Relaxed structures from a DFT study of interstitial Ru in BeO (P63mc)

They can include metastable forms and reference structures, such as a clean host or a free molecule. Learned potentials proposed many of the starting structures, and made any amorphous part.

A periodic cell (Be52O52Ru, net moment 2 μB), relaxed in r2SCAN with forces of up to 0.18 eV/Å left:
105
Lattice="6.7271 6.991 0 -2.6908 9.3213 0 4.0363 2.3303 8.741" pbc="T T T"
Be 2.642 6.218 0.006
Be 1.403 8.543 0.022
Be 4.037 8.586 0
Be 0.024 10.924 0.011
Be 2.691 10.885 0.006
O 4.794 6.468 1.471
O -0.718 8.824 1.511
Ru 4.063 15.548 1.503
O 4.04 3.936 1.646
O -0.042 6.229 1.647
O 6.753 8.595 1.621
O 4.023 8.675 1.65
O 5.41 10.862 1.648
O 1.334 3.907 1.651
O 2.531 6.21 1.655
O 1.51 8.547 1.658
O 2.677 10.88 1.653
O 0.087 11.022 1.657
O 4.023 12.986 1.663
Be 2.701 3.182 2.188
Be 1.279 5.444 2.191
Be 3.892 5.47 2.175
Be 0.157 7.782 2.186
Be 2.748 7.769 2.181
Be 5.264 7.84 2.191
Be 1.37 10.095 2.172
Be 6.741 10.104 2.178
Be -1.177 10.192 2.202
Be 4.03 10.15 2.191
Be 2.615 12.369 2.172
Be 5.425 12.358 2.173
Be 4.028 14.084 2.734
O 2.692 3.134 3.841
O 1.322 5.443 3.846
O 4.023 5.447 3.833
O 0.016 7.762 3.836
O 2.708 7.767 3.84
O 5.374 7.764 3.832
O 8.093 7.77 3.837
O 1.348 10.101 3.834
O 4.038 10.114 3.847
O 6.729 10.098 3.827
O 2.692 12.436 3.853
O 5.37 12.43 3.853
O 4.033 14.648 4.123
Be 6.727 8.541 4.348
Be 1.337 3.895 4.371
Be 4.027 3.905 4.377
Be 2.678 6.223 4.374
Be 5.354 6.218 4.403
Be 1.358 8.546 4.368
Be 4.033 8.548 4.375
Be 0.01 10.894 4.372
Be 2.684 10.863 4.378
Be 5.393 10.859 4.377
Be 6.726 13.213 4.39
Be 5.411 15.533 4.394
Be 4.038 13.089 4.574
O 4.043 3.903 6.01
O 2.682 6.223 6.018
O 5.366 6.23 6.043
O 1.343 8.545 6.008
O 4.03 8.548 6.008
O 6.712 8.551 5.992
O 9.408 8.565 6.003
O 2.689 10.879 6.02
O 5.396 10.877 6.015
O 8.065 10.891 6.007
O 6.718 13.212 6.032
O 5.395 15.543 6.029
O 4.047 13.162 6.121
Be 2.686 3.136 6.524
Be 2.685 7.778 6.55
Be 8.049 7.77 6.518
Be 1.33 10.104 6.54
Be 4.053 10.092 6.529
Be 6.737 10.095 6.549
Be 4.029 5.455 6.56
Be 5.371 7.778 6.556
Be 2.673 12.429 6.576
Be 5.403 12.41 6.605
Be 8.068 12.441 6.554
Be 4.036 14.771 6.565
Be 6.726 14.769 6.563
O 7.987 7.754 8.13
O 4.106 10.08 8.148
O 9.405 10.16 8.143
O 8.013 17.062 8.142
O 4.031 5.461 8.195
O 6.723 5.463 8.204
O 2.681 7.78 8.198
O 5.353 7.775 8.195
O 6.754 10.1 8.196
O 5.395 12.426 8.232
O 2.71 12.485 8.178
O 8.068 12.459 8.198
O 6.707 14.761 8.208
Be 9.21 8.624 8.637
Be 4.037 3.91 8.715
Be 5.372 6.232 8.736
Be 4.023 8.552 8.728
Be 2.933 10.979 8.697
Be 9.418 13.215 8.732
Be 8.054 15.534 8.714
Be 5.368 15.561 8.724

A periodic cell (Be52O52Ru, charge -4), relaxed in r2SCAN with forces of up to 0.29 eV/Å left:
105
Lattice="6.7271 6.991 0 -2.6908 9.3213 0 4.0363 2.3303 8.741" pbc="T T T"
Be 2.573 6.237 0.048
Be 4.877 6.442 0.001
Be 1.389 8.568 0.032
Be 4.016 8.654 0.016
Be 0.006 10.906 0.015
Be 2.692 10.945 0.039
Be 5.424 10.869 0.005
Be 4.073 13.25 0.041
Be 0.007 1.387 0.103
Ru 3.761 15.588 1.305
O 4.459 6.546 1.464
O -0.953 8.649 1.505
O 3.914 3.835 1.569
O 1.335 3.957 1.647
O 2.28 6.371 1.554
O 4.018 8.762 1.627
O 4.122 12.885 1.649
O -0.091 6.211 1.654
O 1.43 8.624 1.656
O 6.781 8.811 1.674
O -0.008 10.936 1.652
O 2.644 10.924 1.671
O 5.42 10.877 1.663
Be 0.095 7.77 2.148
Be 2.764 7.754 2.116
Be 2.643 3.135 2.16
Be 1.278 5.479 2.175
Be 5.417 7.869 2.189
Be -1.447 10.059 2.157
Be 1.325 10.137 2.165
Be 4.019 10.199 2.187
Be 6.754 10.207 2.202
Be 5.423 12.365 2.207
Be 2.631 12.542 2.219
Be 4.496 5.189 2.256
Be 3.743 14.122 2.567
Be 5.583 6.181 3.649
O 2.689 3.111 3.841
O 1.334 5.45 3.847
O 0.061 7.754 3.822
O 2.725 7.778 3.812
O 1.347 10.094 3.842
O 3.981 5.436 3.869
O 8.087 7.754 3.86
O 5.375 7.85 3.857
O 4.049 10.119 3.852
O 6.754 10.128 3.864
O 2.694 12.365 3.946
O 5.42 12.381 3.882
O 4.21 14.59 4.069
Be 2.725 6.224 4.335
Be 1.382 8.529 4.335
Be 1.363 3.911 4.365
Be 4.064 3.927 4.38
Be 4.049 8.537 4.365
Be 6.731 8.543 4.351
Be 0.005 10.878 4.361
Be 2.698 10.852 4.386
Be 5.407 10.858 4.389
Be 6.741 13.208 4.377
Be 5.437 15.505 4.372
Be 4.07 13.109 4.507
O 4.05 3.885 6.022
O 2.695 6.222 6.014
O 1.366 8.518 5.972
O 4.038 8.545 6.008
O 6.73 8.566 5.996
O 9.438 8.552 6.021
O 2.737 10.865 6.001
O 5.411 10.879 6.025
O 8.075 10.907 5.997
O 6.735 13.219 6.029
O 5.426 15.544 6.029
O 5.402 6.209 6.129
O 4.075 13.159 6.088
Be 2.7 3.14 6.531
Be 5.382 7.721 6.532
Be 8.06 7.765 6.514
Be 1.403 10.072 6.541
Be 2.705 12.429 6.549
Be 4.02 14.775 6.535
Be 4.085 5.456 6.56
Be 2.709 7.761 6.562
Be 4.073 10.079 6.555
Be 6.748 10.105 6.556
Be 5.41 12.428 6.599
Be 8.094 12.461 6.556
Be 6.75 14.786 6.566
O 1.636 9.958 8.041
O 7.931 7.75 8.097
O 9.318 10.21 8.11
O 2.769 12.472 8.127
O 4.031 5.424 8.202
O 6.729 5.436 8.195
O 2.732 7.726 8.186
O 5.339 7.764 8.175
O 4.164 10.085 8.158
O 6.748 10.147 8.18
O 5.414 12.457 8.223
O 8.059 12.508 8.194
O 6.73 14.805 8.196
Be 5.359 6.21 8.708
Be 4.03 8.543 8.738
Be 2.813 10.919 8.658
Be 5.349 15.565 8.719

A periodic cell (Be52O52Ru, charge -3, net moment 1 μB), relaxed in r2SCAN with forces of up to 0.15 eV/Å left:
105
Lattice="6.7271 6.991 0 -2.6908 9.3213 0 4.0363 2.3303 8.741" pbc="T T T"
Be 2.596 6.242 0.03
Be 5.016 6.396 0.031
Be 1.379 8.564 0.021
Be 4.022 8.631 0.006
Be 0.009 10.901 -0.001
Be 2.699 10.93 0.017
Be 4.062 13.256 0.046
O 2.268 6.375 1.533
Ru 6.419 6.414 1.54
O 4.438 6.559 1.502
O -0.984 8.717 1.529
O 3.982 3.861 1.586
O 1.356 3.959 1.63
O -0.109 6.219 1.644
O 1.398 8.626 1.649
O 6.95 8.744 1.551
O 3.987 8.756 1.638
O 5.442 10.833 1.642
O 0.067 10.965 1.649
O 2.662 10.904 1.658
O 4.105 12.868 1.657
Be 0.062 7.783 2.147
Be 2.687 7.762 2.116
Be 2.684 3.17 2.156
Be 1.267 5.479 2.163
Be 1.354 10.131 2.172
Be 6.785 10.13 2.157
Be -1.272 10.17 2.166
Be 4.029 10.194 2.187
Be 5.428 12.335 2.195
Be 2.646 12.45 2.195
Be 4.531 5.23 2.266
Be 5.104 7.789 2.309
Be 3.782 14.121 2.559
O 2.699 3.116 3.832
O 1.335 5.443 3.835
O 0.042 7.751 3.814
O 2.706 7.775 3.808
O 8.099 7.766 3.848
O 1.35 10.096 3.84
O 4.044 10.12 3.849
O 6.757 10.099 3.828
O 4.009 5.418 3.871
O 5.322 7.858 3.915
O 2.695 12.371 3.912
O 5.422 12.365 3.871
Be 5.494 6.171 4.028
O 4.192 14.575 4.077
Be 2.709 6.218 4.322
Be 1.362 8.529 4.336
Be 6.73 8.542 4.337
Be 1.359 3.898 4.35
Be 4.055 3.892 4.379
Be 4.003 8.567 4.404
Be 5.414 10.842 4.38
Be 0.013 10.883 4.372
Be 2.697 10.853 4.383
Be 6.738 13.201 4.371
Be 5.435 15.507 4.364
Be 4.082 13.084 4.507
O 4.053 3.881 6.011
O 2.696 6.222 5.995
O 5.412 6.214 6.01
O 1.355 8.519 5.968
O 4.017 8.555 6.027
O 6.734 8.561 5.989
O 9.44 8.558 6.018
O 2.729 10.868 5.997
O 5.408 10.867 6.02
O 8.077 10.899 5.987
O 6.733 13.213 6.023
O 5.424 15.547 6.024
O 4.068 13.149 6.093
Be 2.699 3.135 6.535
Be 4.075 5.46 6.508
Be 5.383 7.742 6.51
Be 8.073 7.774 6.522
Be 1.398 10.071 6.541
Be 6.75 10.101 6.55
Be 8.091 12.452 6.542
Be 4.039 14.767 6.52
Be 2.689 7.764 6.564
Be 4.062 10.09 6.566
Be 2.699 12.414 6.558
Be 5.412 12.416 6.592
Be 6.748 14.779 6.563
O 4.046 5.453 8.148
O 5.347 7.758 8.144
O 7.977 7.765 8.116
O 1.596 9.972 8.054
O 9.355 10.211 8.126
O 2.73 12.455 8.146
O 6.729 5.445 8.176
O 2.717 7.731 8.187
O 4.137 10.09 8.175
O 6.749 10.145 8.175
O 5.41 12.452 8.216
O 8.067 12.489 8.184
O 6.73 14.794 8.195
Be 4.062 3.88 8.736
Be 5.379 6.228 8.706
Be 4.029 8.543 8.729
Be 2.763 10.888 8.683
Be 9.45 13.205 8.725
Be 5.371 15.575 8.715

A periodic cell (Be52O52Ru, charge -1, net moment 1 μB), relaxed in r2SCAN with forces of up to 0.13 eV/Å left:
105
Lattice="6.7271 6.991 0 -2.6908 9.3213 0 4.0363 2.3303 8.741" pbc="T T T"
Be 2.663 6.22 0.01
Be 1.379 8.537 0.026
Be 4.042 8.583 0.006
Be 0.016 10.919 0.01
Be 2.684 10.882 0.013
Be 4.021 13.21 0.042
O 4.776 6.497 1.471
O -0.714 8.854 1.505
Ru 4.051 15.665 1.539
O 4.045 3.933 1.65
O 6.774 8.708 1.617
O 1.348 3.937 1.653
O -0.046 6.224 1.651
O 2.533 6.212 1.656
O 1.501 8.53 1.659
O 4.024 8.687 1.651
O 2.651 10.847 1.655
O 5.42 10.856 1.651
O 0.082 11.038 1.656
O 4.016 12.853 1.7
Be 2.703 3.192 2.186
Be 1.284 5.46 2.192
Be 3.919 5.473 2.171
Be 0.119 7.785 2.177
Be 2.755 7.768 2.174
Be 5.292 7.861 2.188
Be 1.345 10.078 2.168
Be 6.753 10.146 2.186
Be -1.209 10.217 2.19
Be 4.029 10.155 2.189
Be 2.611 12.338 2.193
Be 5.42 12.34 2.194
Be 4.029 14.114 2.567
O 2.688 3.134 3.844
O 4.023 5.442 3.832
O 0.012 7.755 3.833
O 2.71 7.766 3.839
O 5.375 7.778 3.843
O 8.092 7.779 3.844
O 1.337 10.088 3.836
O 6.735 10.109 3.842
O 1.328 5.448 3.851
O 4.036 10.113 3.852
O 2.669 12.403 3.866
O 5.387 12.404 3.869
O 4.031 14.605 4.068
Be 6.731 8.545 4.349
Be 1.34 3.899 4.377
Be 4.03 3.898 4.376
Be 2.686 6.223 4.372
Be 5.381 6.198 4.361
Be 1.349 8.536 4.365
Be 4.034 8.546 4.377
Be 0.006 10.888 4.375
Be 2.674 10.852 4.385
Be 5.394 10.856 4.388
Be 6.723 13.208 4.391
Be 5.385 15.513 4.353
Be 4.035 13.091 4.526
O 4.042 3.905 6.006
O 2.685 6.222 6.019
O 5.377 6.226 6.025
O 1.341 8.534 6.004
O 4.029 8.544 6.013
O 6.719 8.552 5.999
O 9.414 8.563 6.008
O 2.686 10.871 6.024
O 5.393 10.869 6.026
O 8.065 10.893 6.011
O 6.719 13.208 6.036
O 5.391 15.537 6.016
O 4.048 13.159 6.098
Be 2.69 3.137 6.531
Be 8.058 7.765 6.524
Be 4.045 10.089 6.545
Be 4.038 5.457 6.555
Be 2.682 7.776 6.562
Be 5.377 7.774 6.551
Be 1.332 10.087 6.554
Be 6.738 10.095 6.559
Be 2.678 12.431 6.568
Be 5.395 12.409 6.601
Be 8.071 12.443 6.562
Be 4.039 14.765 6.553
Be 6.724 14.767 6.568
O 8.011 7.757 8.136
O 9.405 10.176 8.136
O 8.035 17.028 8.14
O 4.038 5.476 8.182
O 6.726 5.467 8.199
O 2.685 7.774 8.205
O 5.362 7.781 8.191
O 4.086 10.08 8.156
O 6.75 10.103 8.2
O 5.388 12.423 8.229
O 2.714 12.499 8.16
O 8.068 12.461 8.202
O 6.706 14.756 8.214
Be 4.046 3.91 8.733
Be 5.376 6.239 8.734
Be 4.018 8.555 8.734
Be 9.279 8.626 8.67
Be 2.844 10.967 8.71
Be 9.426 13.216 8.74
Be 5.379 15.564 8.729

A periodic cell (Be52O52Ru, charge -4), relaxed in r2SCAN with forces of up to 0.21 eV/Å left:
105
Lattice="6.7271 6.991 0 -2.6908 9.3213 0 4.0363 2.3303 8.741" pbc="T T T"
Be -0.023 10.906 0.017
Be 3.25 6.731 0.213
Be 3.47 8.882 0.25
Be 5.254 10.088 0.24
Ru 5.087 7.876 1.004
O 2.394 11.23 1.438
O 5.386 5.789 1.49
O 0.837 8.665 1.453
O 1.317 3.964 1.638
O 3.888 3.961 1.631
O -0.059 6.215 1.616
O -1.51 8.546 1.622
O -0.088 10.961 1.605
O 4.059 13.149 1.613
O 2.664 6.271 1.687
O 5.418 10.865 1.706
O 2.933 9.162 1.782
O 6.934 8.652 2.011
Be 1.588 9.967 2.028
Be 2.64 3.119 2.131
Be 1.331 5.522 2.1
Be 4.014 5.455 2.144
Be -0.137 7.767 2.108
Be 5.355 12.384 2.112
Be 2.616 12.526 2.096
Be 4.001 14.686 2.132
Be 4.308 9.702 2.214
Be -1.258 10.09 2.19
Be 6.79 10.177 2.24
Be 3.217 7.732 2.262
Be 5.678 8.141 2.791
O 2.691 3.121 3.817
O 1.354 5.465 3.814
O 4.065 5.468 3.823
O -0.008 7.761 3.791
O 1.406 10.079 3.752
O 2.697 12.446 3.773
O 5.381 12.438 3.813
O 4.033 14.75 3.816
O 2.769 7.746 3.887
O 8.144 7.732 3.882
O 4.102 10.085 3.88
O 6.763 10.152 3.934
O 5.536 7.774 4.203
Be 4.056 3.899 4.295
Be 1.382 8.533 4.272
Be 0.072 10.836 4.272
Be 2.72 10.867 4.262
Be 4.035 13.204 4.318
Be 6.726 13.218 4.321
Be 5.391 15.522 4.347
Be 1.368 3.935 4.377
Be 2.703 6.221 4.363
Be 5.413 6.185 4.422
Be 4.066 8.55 4.447
Be 5.393 10.905 4.38
Be 6.882 8.598 4.532
O 4.066 3.909 5.906
O 1.338 8.531 5.927
O 2.68 10.89 5.933
O 6.74 17.803 5.881
O 2.682 6.207 6.001
O 5.374 6.189 6.041
O 4.024 8.561 6.037
O 5.357 10.914 5.998
O 8.08 10.909 6.015
O 4.02 13.221 5.962
O 6.701 13.233 5.956
O 5.343 15.536 5.978
O 6.775 8.608 6.109
Be 2.714 3.06 6.377
Be 4.015 5.447 6.536
Be 8.077 7.776 6.543
Be 1.357 10.074 6.476
Be 4.002 10.105 6.524
Be 2.695 12.423 6.489
Be 5.356 12.462 6.526
Be 6.712 14.796 6.494
Be 2.676 7.762 6.588
Be 5.373 7.784 6.623
Be 6.702 10.16 6.596
Be 8.045 12.469 6.565
Be 4.015 14.762 6.562
O 9.73 9.813 7.819
O 4.025 5.362 8.14
O 2.644 7.821 8.135
O 8.047 7.779 8.125
O 3.923 10.089 8.107
O 2.741 12.413 8.142
O 5.306 12.503 8.114
O 7.887 12.574 8.133
O 6.661 14.883 8.094
O 8.113 16.999 8.096
O 6.684 5.465 8.181
O 5.235 7.708 8.162
O 6.5 10.219 8.15
Be 4.041 3.808 8.441
Be 9.466 8.359 8.605
Be 5.309 6.257 8.713
Be 3.968 8.495 8.671
Be 2.634 10.856 8.706
Be 5.158 10.905 8.7
Be 6.607 13.385 8.68
Be 8.093 15.48 8.685
Be 5.301 15.603 8.726

A periodic cell (Be112O112Ru, charge +2), relaxed in r2SCAN with forces of up to 0.21 eV/Å left:
225
Lattice="-1.3454 11.6517 -4.3705 -9.4179 6.991 4.3705 9.4179 -2.3303 8.741" pbc="T T T"
Ru -1.348 11.652 -3.79
O -1.345 8.56 -2.712
O -4.019 13.199 -2.709
O -2.664 10.89 -2.454
O -0.026 10.887 -2.453
Be -1.346 10.028 -1.983
Be -2.749 12.463 -1.981
O -0.001 3.185 -0.617
O -1.348 5.443 -0.537
O -2.687 7.767 -0.526
O -0.003 7.764 -0.526
O -4.046 10.09 -0.502
O 1.354 10.088 -0.502
O -5.378 12.43 -0.526
O -6.721 14.754 -0.537
O -1.346 10.065 -0.398
O -2.716 12.444 -0.394
Be -1.36 3.905 0.006
Be -2.685 6.218 0.004
Be 0.001 6.216 0.006
Be -4.023 8.546 0.011
Be 1.338 8.541 0.014
Be -5.372 10.881 0.009
Be 2.678 10.877 0.008
Be -6.721 13.207 -0.001
Be -8.063 15.513 0.002
Be -1.343 8.516 0.063
Be -2.704 10.864 0.068
Be 0.013 10.861 0.069
Be -4.058 13.221 0.059
Be -1.346 13.224 0.069
O -1.336 3.874 1.648
O 1.336 3.872 1.649
O -5.34 6.218 1.624
O 3.996 8.55 1.624
O -6.681 8.57 1.601
O -8.051 10.905 1.621
O -9.42 13.214 1.647
O -6.73 13.217 1.649
O -8.08 15.546 1.641
O -4.025 3.879 1.652
O -2.676 6.206 1.655
O 0.003 6.204 1.657
O 2.683 6.208 1.655
O -4.022 8.54 1.662
O -1.344 8.52 1.693
O 1.333 8.536 1.664
O -5.378 10.885 1.66
O -2.696 10.868 1.701
O 0.004 10.867 1.701
O 2.682 10.879 1.659
O -4.055 13.218 1.691
O -1.346 13.217 1.709
O -5.388 15.541 1.653
O 0 1.525 1.917
Be -2.681 3.109 2.198
Be -0.001 3.111 2.212
Be 2.68 3.103 2.2
Be -3.996 5.431 2.187
Be -1.335 5.433 2.194
Be 1.339 5.43 2.193
Be 4.009 5.406 2.187
Be -5.343 7.773 2.178
Be -2.683 7.757 2.207
Be -0.002 7.754 2.208
Be 2.653 7.759 2.189
Be -6.705 10.127 2.177
Be -4.035 10.096 2.204
Be -1.346 10.085 2.213
Be 1.341 10.09 2.205
Be 4 10.105 2.176
Be -5.393 12.435 2.197
Be -2.701 12.425 2.2
Be 0.008 12.423 2.2
Be -8.063 12.462 2.184
Be -9.415 14.763 2.195
Be -6.733 14.766 2.182
Be -4.052 14.764 2.191
Be -8.07 17.084 2.206
Be 1.402 0.808 2.39
Be 6.614 8.48 3.535
O -8 7.812 3.657
O 4.031 0.778 3.846
O -2.688 3.11 3.849
O 5.376 3.109 3.837
O -6.661 5.4 3.753
O -4.027 5.438 3.836
O -1.343 5.433 3.848
O 1.345 5.433 3.847
O 4.032 5.429 3.836
O 5.318 7.731 3.752
O -5.385 7.765 3.83
O 2.685 7.764 3.838
O -6.734 10.097 3.831
O 4.041 10.095 3.828
O -8.072 12.432 3.834
O -5.397 12.421 3.841
O -2.702 12.417 3.842
O 0.009 12.417 3.842
O -6.739 14.755 3.831
O 0 3.124 3.879
O 2.687 3.106 3.852
O -2.694 7.76 3.852
O 0.001 7.757 3.855
O -4.047 10.09 3.85
O -1.347 10.088 3.858
O 1.352 10.089 3.85
O -4.046 14.76 3.853
O 1.369 0.79 3.977
Be -4.051 13.178 4.349
Be -1.346 13.155 4.332
Be 1.359 13.177 4.348
Be -5.416 15.545 4.344
Be 2.71 1.567 4.43
Be 5.372 1.561 4.365
Be -4.032 3.885 4.372
Be -1.345 3.888 4.389
Be 1.346 3.887 4.39
Be 4.032 3.882 4.374
Be -5.357 6.219 4.374
Be -2.684 6.211 4.376
Be 0.001 6.208 4.377
Be 2.687 6.21 4.37
Be 5.373 6.192 4.371
Be -4.031 8.541 4.378
Be -1.345 8.535 4.378
Be 1.341 8.537 4.378
Be 4.014 8.547 4.373
Be -6.683 8.569 4.391
Be -8.059 10.894 4.378
Be -5.383 10.873 4.377
Be -2.697 10.857 4.374
Be 0.003 10.857 4.373
Be 2.689 10.867 4.374
Be 5.338 10.902 4.389
Be -6.735 13.207 4.373
O 6.683 -0.749 5.97
O 5.379 1.564 6.017
O 4.04 3.89 6.025
O 6.724 3.9 6.016
O -5.397 6.214 6.012
O -2.694 6.212 6.03
O 0.001 6.21 6.042
O 2.693 6.214 6.026
O 5.389 6.227 6.01
O -6.745 8.534 6.034
O -4.048 8.537 6.023
O -1.346 8.54 6.028
O 1.35 8.541 6.026
O 4.052 8.543 6.012
O -5.398 10.859 6.025
O -2.701 10.859 6.025
O 0.005 10.862 6.023
O 2.706 10.862 6.022
O -4.055 13.168 5.997
O -1.346 13.152 5.976
O 1.364 13.169 5.996
O 2.708 1.565 6.062
O -1.349 3.887 6.054
O 1.349 3.887 6.054
O -2.722 15.52 6.072
Be -1.344 14.659 6.35
Be 6.705 0.808 6.543
Be -4.049 5.439 6.545
Be -1.352 5.442 6.546
Be 1.353 5.443 6.546
Be 4.046 5.443 6.544
Be -2.698 7.771 6.545
Be 0.001 7.775 6.544
Be 2.7 7.772 6.544
Be -1.347 10.092 6.55
Be -2.706 12.39 6.545
Be 0.014 12.392 6.545
Be -4.194 14.669 6.462
Be 4.043 0.778 6.566
Be 0 3.111 6.564
Be 2.706 3.112 6.561
Be 5.384 3.115 6.551
Be 8.06 3.143 6.555
Be 6.723 5.444 6.564
Be -5.385 7.762 6.566
Be 5.381 7.766 6.575
Be -4.048 10.086 6.559
Be 1.353 10.092 6.551
Be 4.043 10.09 6.565
Be 2.718 12.399 6.556
O 8 -1.507 8.026
O -1.344 14.674 8.028
O 4.052 0.768 8.21
O 6.732 0.778 8.198
O 2.702 3.107 8.223
O 5.394 3.104 8.2
O -4.049 5.442 8.193
O -1.346 5.441 8.239
O 1.349 5.441 8.24
O 4.052 5.438 8.192
O -2.698 7.78 8.192
O 0.001 7.778 8.21
O 2.699 7.779 8.191
O -1.348 10.109 8.199
O 1.348 10.107 8.199
O -2.693 12.429 8.197
O 0.001 12.429 8.198
O 0 3.113 8.254
Be 5.385 1.558 8.741
Be -1.37 3.876 8.679
Be 1.372 3.874 8.678
Be 4.07 3.892 8.715
Be -2.734 6.241 8.694
Be 0.001 6.244 8.671
Be 2.737 6.24 8.695
Be -1.364 8.567 8.709
Be 1.367 8.566 8.71
Be -2.7 10.871 8.737
Be 0.003 10.871 8.735
Be -1.346 13.153 8.757
O 1.378 3.867 10.441
O 0.001 6.253 10.432
O -1.368 8.578 10.36
Be -1.429 5.492 10.72
Be 1.43 5.49 10.722
Be 2.847 3.019 10.832
Be -0.001 7.944 10.829
Be 1.46 3.819 12.284
Be 0.001 6.348 12.296
